Relaxed structures: HfZrTiN3

In HfZrTiN3, one Hf atom in 4 was replaced by V, Pb or Bi. All runs used one cell of 24 atoms, in which the atoms and the lattice relaxed.

HfZrTiN3 (P3m1), relaxed in LDA (VASP):
{"group": "P3m1", "cell": {"a": 3.118, "c": 7.586}, "sites": [["Hf", "1c", "2/3", "1/3", 0.1753], ["N", "1a", 0, 0, 0.0069], ["N", "1b", "1/3", "2/3", 0.3419], ["N", "1c", "2/3", "1/3", 0.6502], ["Ti", "1a", 0, 0, 0.5011], ["Zr", "1b", "1/3", "2/3", 0.8246]]}

V substituting for Hf in HfZrTiN3 (P3m1), 1 in 4, relaxed in r2SCAN (VASP):
{"group": "P3m1", "cell": {"a": 6.273, "c": 7.651}, "sites": [["Hf", "3d", 0, 0.5, 0.1759], ["N", "1a", 0, 0, 0.6517], ["N", "1b", "1/3", "2/3", 0.3393], ["N", "1c", "2/3", "1/3", 0.0084], ["N", "3d", 0.1682, 0.3363, 0.0094], ["N", "3d", 0.3323, 0.1662, 0.3385], ["N", "3d", 0.5006, 0.0012, 0.6515], ["Ti", "1c", "2/3", "1/3", 0.5077], ["Ti", "3d", 0.1598, 0.3197, 0.4954], ["V", "1a", 0, 0, 0.171], ["Zr", "1b", "1/3", "2/3", 0.8205], ["Zr", "3d", 0.3278, 0.1639, 0.8298]]}

V substituting for Hf in HfZrTiN3 (P3m1), 1 in 4, relaxed in LDA (VASP):
{"group": "P3m1", "cell": {"a": 6.187, "c": 7.554}, "sites": [["Hf", "3d", 0.5001, 0.0002, 0.176], ["N", "1a", 0, 0, 0.6509], ["N", "1b", "1/3", "2/3", 0.3423], ["N", "1c", "2/3", "1/3", 0.0072], ["N", "3d", 0.1658, 0.3317, 0.0099], ["N", "3d", 0.3284, 0.1642, 0.3394], ["N", "3d", 0.5003, 0.0007, 0.6499], ["Ti", "1c", "2/3", "1/3", 0.505], ["Ti", "3d", 0.1613, 0.3225, 0.4954], ["V", "1a", 0, 0, 0.1731], ["Zr", "1b", "1/3", "2/3", 0.8225], ["Zr", "3d", 0.3296, 0.1648, 0.829]]}

Pb substituting for Hf in HfZrTiN3 (P3m1), 1 in 4, relaxed in r2SCAN (VASP):
{"group": "P3m1", "cell": {"a": 6.436, "c": 7.733}, "sites": [["Hf", "3d", 0.5002, 0.0005, 0.1733], ["N", "1a", 0, 0, 0.6481], ["N", "1b", "1/3", "2/3", 0.3351], ["N", "1c", "2/3", "1/3", 0.0091], ["N", "3d", 0.1773, 0.3546, 0.9958], ["N", "3d", 0.3688, 0.1844, 0.3466], ["N", "3d", 0.5013, 0.0026, 0.6538], ["Pb", "1a", 0, 0, 0.187], ["Ti", "1c", "2/3", "1/3", 0.5088], ["Ti", "3d", 0.1746, 0.3493, 0.5087], ["Zr", "1b", "1/3", "2/3", 0.8135], ["Zr", "3d", 0.3358, 0.1679, 0.8213]]}

Pb substituting for Hf in HfZrTiN3 (P3m1), 1 in 4, relaxed in LDA (VASP):
{"group": "P3m1", "cell": {"a": 6.338, "c": 7.647}, "sites": [["Hf", "3d", 0.5001, 0.0002, 0.174], ["N", "1a", 0, 0, 0.6475], ["N", "1b", "1/3", "2/3", 0.3381], ["N", "1c", "2/3", "1/3", 0.0082], ["N", "3d", 0.1766, 0.3532, 0.9944], ["N", "3d", 0.3651, 0.1825, 0.3502], ["N", "3d", 0.5005, 0.001, 0.6524], ["Pb", "1a", 0, 0, 0.185], ["Ti", "1c", "2/3", "1/3", 0.5118], ["Ti", "3d", 0.174, 0.348, 0.5057], ["Zr", "1b", "1/3", "2/3", 0.813], ["Zr", "3d", 0.3362, 0.1681, 0.8222]]}

Bi substituting for Hf in HfZrTiN3 (P3m1), 1 in 4, relaxed in r2SCAN (VASP):
{"group": "P3m1", "cell": {"a": 6.422, "c": 7.732}, "sites": [["Bi", "1a", 0, 0, 0.1857], ["Hf", "3d", 0.5, 0, 0.1729], ["N", "1a", 0, 0, 0.6488], ["N", "1b", "1/3", "2/3", 0.336], ["N", "1c", "2/3", "1/3", 0.0088], ["N", "3d", 0.1743, 0.3487, 0.9998], ["N", "3d", 0.3591, 0.1795, 0.3438], ["N", "3d", 0.5007, 0.0015, 0.6529], ["Ti", "1c", "2/3", "1/3", 0.5108], ["Ti", "3d", 0.1748, 0.3496, 0.5082], ["Zr", "1b", "1/3", "2/3", 0.8151], ["Zr", "3d", 0.3372, 0.1686, 0.8207]]}

Bi substituting for Hf in HfZrTiN3 (P3m1), 1 in 4, relaxed in LDA (VASP):
{"group": "P3m1", "cell": {"a": 6.33, "c": 7.642}, "sites": [["Bi", "1a", 0, 0, 0.1845], ["Hf", "3d", 0.0002, 0.5001, 0.1735], ["N", "1a", 0, 0, 0.6479], ["N", "1b", "1/3", "2/3", 0.3391], ["N", "1c", "2/3", "1/3", 0.0074], ["N", "3d", 0.1739, 0.3478, 0.9978], ["N", "3d", 0.3572, 0.1786, 0.3478], ["N", "3d", 0.5003, 0.0006, 0.6519], ["Ti", "1c", "2/3", "1/3", 0.511], ["Ti", "3d", 0.1744, 0.3489, 0.5058], ["Zr", "1b", "1/3", "2/3", 0.8154], ["Zr", "3d", 0.3371, 0.1686, 0.8215]]}
